Relaxed structures: Fe3Co4Pt

One point defect at a time was put into Fe3Co4Pt: Co-on-Fe antisite (14-fold site); Fe-on-Co antisite; Co-on-Pt antisite. The perfect cell has 32 atoms. Its lattice was held, and the atoms relaxed.

Fe3Co4Pt (I4/mmm), spin-polarized, relaxed in r2SCAN:
{"group": "I4/mmm", "cell": {"a": 3.988, "c": 11.976}, "sites": [["Co", "8g", 0, 0.5, 0.1334], ["Fe", "2a", 0, 0, 0], ["Fe", "4e", 0, 0, 0.2511], ["Pt", "2b", 0, 0, 0.5]]}

A neutral Co-on-Fe antisite (14-fold site) in Fe3Co4Pt (I4/mmm), 32-atom cell, spin-polarized, relaxed in r2SCAN:
{"group": "C2/m", "cell": {"a": 11.279, "b": 11.279, "c": 6.619, "beta": 115.22}, "sites": [["Co", "2a", 0, 0, 0], ["Co", "8j", 0.0576, 0.1244, 0.7339], ["Co", "8j", 0.0581, 0.375, 0.7331], ["Co", "8j", 0.1908, 0.1243, 0.2665], ["Co", "8j", 0.1914, 0.375, 0.2664], ["Fe", "2b", 0, 0.5, 0], ["Fe", "4e", 0.25, 0.25, 0], ["Fe", "4i", 0.1254, 0.5, 0.5022], ["Fe", "4i", 0.126, 0, 0.5036], ["Fe", "8j", 0.1249, 0.2501, 0.4994], ["Pt", "4g", 0, 0.2498, 0], ["Pt", "4i", 0.2497, 0, 0.9998]]}

A neutral Co-on-Fe antisite (14-fold site) in Fe3Co4Pt (I4/mmm), 32-atom cell, spin-polarized, relaxed in PBEsol:
{"group": "C2/m", "cell": {"a": 11.036, "b": 11.036, "c": 6.648, "beta": 114.52}, "sites": [["Co", "2a", 0, 0, 0], ["Co", "8j", 0.0562, 0.1245, 0.7284], ["Co", "8j", 0.0572, 0.3751, 0.7294], ["Co", "8j", 0.1922, 0.3749, 0.2701], ["Co", "8j", 0.1923, 0.1243, 0.2721], ["Fe", "2b", 0, 0.5, 0], ["Fe", "4e", 0.25, 0.25, 0], ["Fe", "4i", 0.1251, 0.5, 0.5013], ["Fe", "4i", 0.1262, 0, 0.5039], ["Fe", "8j", 0.1249, 0.2502, 0.4997], ["Pt", "4g", 0, 0.2487, 0], ["Pt", "4i", 0.2486, 0, 0.9997]]}

A neutral Fe-on-Co antisite in Fe3Co4Pt (I4/mmm), 32-atom cell, spin-polarized, relaxed in r2SCAN:
32
Lattice="1.9939 1.9939 -5.9879 0 -7.9756 0 -7.9756 0 0" pbc="T T T"
Pt -3.988 -3.99 -5.985
Fe -5.944 -1.995 -5.973
Fe -2.032 -1.993 -5.974
Co -3.988 -5.982 -4.391
Co 0 -5.983 -4.401
Co -5.983 -3.987 -4.396
Co -1.993 -3.987 -4.388
Co -3.988 -1.993 -4.391
Co 0 -1.993 -4.389
Co -5.983 -0.001 -4.394
Co -1.992 -0.001 -4.394
Fe -5.983 -5.979 -2.988
Fe -1.993 -5.991 -2.993
Fe -3.985 -3.99 -3.006
Fe -0.002 -3.989 -3.01
Fe -5.983 -1.996 -2.986
Fe -1.993 -1.985 -2.991
Fe -3.989 0.002 -3.007
Fe 0.002 0.002 -3.01
Co -3.995 -5.982 -1.601
Co 0.007 -5.982 -1.601
Co -5.982 -3.989 -1.602
Co -3.996 -1.994 -1.599
Co 0.008 -1.993 -1.602
Co -5.981 0 -1.6
Co -1.994 0 -1.595
Fe -1.994 -3.989 -1.529
Pt -1.995 -5.976 -0.003
Pt -5.983 -1.991 0
Pt -1.992 -2 -0.007
Fe -3.988 0 -0.007
Fe 0.001 0.001 -0.006

A neutral Fe-on-Co antisite in Fe3Co4Pt (I4/mmm), 32-atom cell, spin-polarized, relaxed in PBEsol:
32
Lattice="1.9508 1.9508 -6.0483 0 -7.8033 0 -7.8033 0 0" pbc="T T T"
Pt -3.905 -3.901 -6.045
Fe -5.824 -1.953 -6.046
Fe -1.98 -1.947 -6.046
Pt -3.898 -0.001 -6.044
Co -3.899 -5.851 -4.412
Co -0.002 -5.852 -4.4
Co -5.857 -3.903 -4.409
Co -1.947 -3.902 -4.411
Co -3.899 -1.953 -4.403
Co -0.003 -1.951 -4.424
Co -5.858 0.001 -4.415
Co -1.946 0 -4.404
Fe -5.851 -5.851 -3.025
Fe -1.952 -5.849 -3.016
Fe -3.894 -3.905 -3.025
Fe -0.008 -3.899 -3.026
Fe -5.856 -1.952 -3.031
Fe -1.947 -1.953 -3.02
Fe -3.904 0.002 -3.038
Fe 0.002 -0.002 -3.036
Co -1.952 0 -1.65
Co -3.913 -5.858 -1.638
Co 0.012 -5.857 -1.645
Co -5.852 -3.9 -1.645
Fe -1.951 -3.901 -1.571
Co -3.914 -1.946 -1.648
Co 0.013 -1.946 -1.64
Co -5.852 -0.002 -1.64
Pt -1.947 -5.867 -0.005
Pt -1.955 -1.936 -0.007
Fe -3.899 -0.004 -0.005
Fe -0.002 0.002 -0.005

A neutral Co-on-Pt antisite in Fe3Co4Pt (I4/mmm), 32-atom cell, spin-polarized, relaxed in r2SCAN:
{"group": "C2/m", "cell": {"a": 11.279, "b": 11.279, "c": 6.619, "beta": 115.22}, "sites": [["Co", "2b", 0, 0.5, 0], ["Co", "8j", 0.0574, 0.1253, 0.7314], ["Co", "8j", 0.0579, 0.378, 0.7439], ["Co", "8j", 0.1855, 0.3778, 0.2553], ["Co", "8j", 0.1923, 0.1251, 0.2698], ["Fe", "4g", 0, 0.2477, 0], ["Fe", "4i", 0.1239, 0.5, 0.4988], ["Fe", "4i", 0.1259, 0, 0.5002], ["Fe", "4i", 0.2475, 0, 0.9993], ["Fe", "8j", 0.1261, 0.2508, 0.5048], ["Pt", "2a", 0, 0, 0], ["Pt", "4e", 0.25, 0.25, 0]]}

A neutral Co-on-Pt antisite in Fe3Co4Pt (I4/mmm), 32-atom cell, spin-polarized, relaxed in PBEsol:
{"group": "C2/m", "cell": {"a": 11.036, "b": 11.036, "c": 6.648, "beta": 114.52}, "sites": [["Co", "2b", 0, 0.5, 0], ["Co", "8j", 0.0559, 0.3778, 0.7382], ["Co", "8j", 0.0562, 0.1252, 0.7276], ["Co", "8j", 0.1868, 0.3778, 0.2612], ["Co", "8j", 0.1924, 0.1253, 0.2733], ["Fe", "4g", 0, 0.25, 0], ["Fe", "4i", 0.1246, 0.5, 0.502], ["Fe", "4i", 0.1266, 0, 0.5032], ["Fe", "4i", 0.2496, 0, 0.9988], ["Fe", "8j", 0.1261, 0.251, 0.5047], ["Pt", "2a", 0, 0, 0], ["Pt", "4e", 0.25, 0.25, 0]]}
